Relaxed structures: Al2B5N7

In Al2B5N7, one Al atom in 6 was replaced by Cd, In or Sn. All runs used one cell of 42 atoms, in which the atoms and the lattice relaxed.

Cd substituting for Al in Al2B5N7 (Cm), 1 in 6, spin-polarized, relaxed in r2SCAN+rVV10:
42
Lattice="5.4835 0.1956 -2.4906 -2.2718 0.3238 -6.538 1.2369 8.8106 2.8035" pbc="T T T"
N 1.677 1.666 -6.673
N 1.488 4.206 -6.466
B 2.245 5.455 -6.498
N 3.713 5.513 -6.452
B 2.295 2.994 -6.301
N 3.647 3.1 -5.866
Al 0.07 1.658 -5.559
N 3.221 0.342 -5.161
Al 4.396 1.681 -4.99
Al 1.344 7.888 -4.786
B -0.969 6.536 -4.165
N 0.457 6.434 -3.975
N 2.992 7.864 -3.933
N 0.553 1.465 -3.628
B -1.063 4.085 -3.619
B 1.178 5.252 -3.626
N 0.416 4.014 -3.483
N 2.638 5.324 -3.434
B 3.407 6.566 -3.411
N 0.398 9.061 -3.407
B 3.51 9.141 -3.396
B 1.202 2.801 -3.279
N 5.004 1.515 -3.12
B 3.339 4.096 -3.066
N 2.565 2.908 -2.855
N 4.829 4.042 -2.92
N 4.754 6.499 -2.82
Al 3.39 1.504 -2.019
Cd 0.075 7.613 -1.875
Al 4.581 7.72 -1.168
N 1.96 7.697 -0.916
B 2.373 6.396 -0.456
B 0.08 5.107 -0.36
N 1.555 5.181 -0.355
N 6.269 7.739 -0.447
B 2.47 8.968 -0.447
B 0.159 2.637 -0.266
N 3.786 6.353 -0.097
B 2.276 3.945 -0.044
N 1.509 2.755 0.181
N 3.596 8.893 0.426
B 1.416 8.778 2.442

Cd substituting for Al in Al2B5N7 (Cm), 1 in 6, spin-polarized, relaxed in rVV10:
42
Lattice="5.5165 0.1042 -2.5837 -2.268 0.2196 -6.7401 1.1626 8.954 3.0628" pbc="T T T"
N 1.666 1.545 -6.842
N 1.49 4.121 -6.632
B 2.258 5.367 -6.633
N 3.729 5.427 -6.581
B 2.293 2.883 -6.471
N -1.112 0.282 -6.106
N 3.647 2.992 -6.019
Al 0.048 1.576 -5.676
N 3.192 0.207 -5.296
Al 4.398 1.546 -5.147
Al 1.486 7.699 -5.03
B -0.992 6.569 -4.173
N 0.453 6.467 -4.015
N 2.945 7.859 -3.886
N 0.551 1.424 -3.707
B -1.085 4.07 -3.671
B 1.163 5.243 -3.673
N 0.4 4.001 -3.549
N 2.631 5.297 -3.486
B 3.396 6.546 -3.404
B 1.188 2.763 -3.345
B 3.446 9.148 -3.322
N 4.98 1.447 -3.231
B 3.335 4.051 -3.123
N 4.834 3.986 -2.988
N 2.55 2.872 -2.894
N 4.754 6.45 -2.811
Al 3.366 1.453 -2.029
Cd 0.135 7.542 -1.847
Al 4.678 7.629 -1.271
N 1.932 7.777 -0.717
B 0.126 2.653 -0.262
B 0.049 5.138 -0.282
N 1.541 5.227 -0.269
B 2.353 6.464 -0.336
N 6.242 7.778 -0.315
B 2.4 9.06 -0.216
B 2.26 3.97 0.002
N 3.803 6.41 0.001
N 1.485 2.776 0.205
N 3.385 9.034 0.817
B 1.295 8.939 2.733

Sn substituting for Al in Al2B5N7 (Cm), 1 in 6, relaxed in r2SCAN+rVV10 (doubtful: the cells may differ in a second way, such as a distortion that only some of them made, so their differences needn't come from the stated change):
42
Lattice="5.1076 0.0344 -2.0345 -2.6963 0.0717 -6.618 1.3502 8.9335 3.2028" pbc="T T T"
N 0.965 3.898 -6.313
N 0.973 1.36 -6.152
B 1.692 5.147 -6.207
B 1.687 2.641 -6.073
N 3.122 5.208 -5.938
B 1.719 0.094 -5.772
N 3.114 2.696 -5.793
N -1.821 0.192 -5.47
Al -0.761 1.63 -5.042
Al 1.424 7.54 -4.783
Al 3.522 1.555 -4.204
B -1.26 6.435 -3.77
B -1.28 3.92 -3.694
N 0.185 6.362 -3.583
N 0.159 3.851 -3.442
B 0.89 5.095 -3.368
N 0.17 1.306 -3.262
B 0.881 2.592 -3.184
N 2.314 5.165 -3.06
N 2.401 7.726 -3.044
N 2.306 2.652 -2.912
B 3.052 6.412 -2.884
B 0.871 0.053 -2.789
B 3.021 3.909 -2.842
N 4.461 3.855 -2.575
N 4.462 1.329 -2.458
N 4.461 6.347 -2.549
Sn 0.593 7.523 -1.829
N 1.79 0.034 -1.706
N 3.946 8.982 -1.447
Al 2.736 1.538 -1.307
Al 4.854 7.493 -0.942
B 0.083 5.057 -0.401
B 0.079 2.566 -0.321
N 1.517 5.136 -0.139
B 0.037 0.032 -0.022
N 1.508 2.626 -0.042
B 2.226 3.882 0.038
N 1.556 7.674 0.043
B 2.261 6.381 0.072
N 3.694 6.344 0.265
N 5.843 7.693 0.761

Sn substituting for Al in Al2B5N7 (Cm), 1 in 6, relaxed in rVV10 (doubtful: the cells may differ in a second way, such as a distortion that only some of them made, so their differences needn't come from the stated change):
42
Lattice="5.1848 0.0213 -2.1076 -2.677 0.0429 -6.7049 1.3349 9.029 3.2871" pbc="T T T"
N 1.022 3.905 -6.402
N 1.045 1.344 -6.276
B 1.753 5.162 -6.279
B 1.757 2.637 -6.185
N 3.196 5.224 -6.023
B 1.768 0.062 -5.874
N 3.197 2.696 -5.912
N -1.779 0.172 -5.589
Al -0.734 1.616 -5.126
Al 1.473 7.588 -4.831
Al 3.595 1.542 -4.309
B -1.253 6.473 -3.785
B -1.27 3.941 -3.729
N 0.2 6.396 -3.611
N 0.183 3.872 -3.48
B 0.919 5.125 -3.398
N 0.208 1.305 -3.329
B 0.918 2.603 -3.242
N 2.358 5.197 -3.099
N 2.459 7.777 -3.082
N 2.355 2.668 -2.974
B 3.076 3.932 -2.896
B 3.104 6.452 -2.907
B 0.901 0.04 -2.839
N 4.546 1.33 -2.553
N 4.531 3.877 -2.631
N 4.514 6.38 -2.546
N 1.857 0.029 -1.789
Sn 0.605 7.571 -1.818
N 4.011 9.056 -1.489
Al 2.776 1.545 -1.354
Al 4.901 7.555 -0.949
B 0.077 5.1 -0.357
B 0.086 2.591 -0.329
N 1.526 2.654 -0.055
N 1.527 5.182 -0.103
B 0.021 0.031 -0.022
B 2.249 3.919 0.042
B 2.279 6.435 0.117
N 1.574 7.74 0.094
N 3.724 6.394 0.301
N 5.902 7.761 0.765
